Relaxed structures: Zn

The outermost plane of Zn on both faces of a (0001) film of Zn was replaced by Ga or Ag. The film has 3 atoms in its cell. They relaxed, at the in-plane lattice that an earlier step gave it.

A (0001) film of Zn, about 7 Å thick, relaxed in PBEsol (GPAW):
3
Lattice="2.612 0 0 -1.306 2.2621 0 0 0 17.7969" pbc="T T F"
Zn 1.306 0.754 6.552
Zn 0 1.508 8.898
Zn 1.306 0.754 11.245

A (0001) film of Zn, about 7 Å thick, with Ga for the outermost Zn, relaxed in PBEsol (GPAW):
3
Lattice="2.612 0 0 -1.306 2.2621 0 0 0 17.7145" pbc="T T F"
Ga 1.306 0.754 6.396
Zn 0 1.508 8.857
Ga 1.306 0.754 11.318

A (0001) film of Zn, about 7 Å thick, with Ag for the outermost Zn, relaxed in PBEsol (GPAW):
3
Lattice="2.612 0 0 -1.306 2.2621 0 0 0 17.7145" pbc="T T F"
Ag 1.306 0.754 6.423
Zn 0 1.508 8.857
Ag 1.306 0.754 11.291
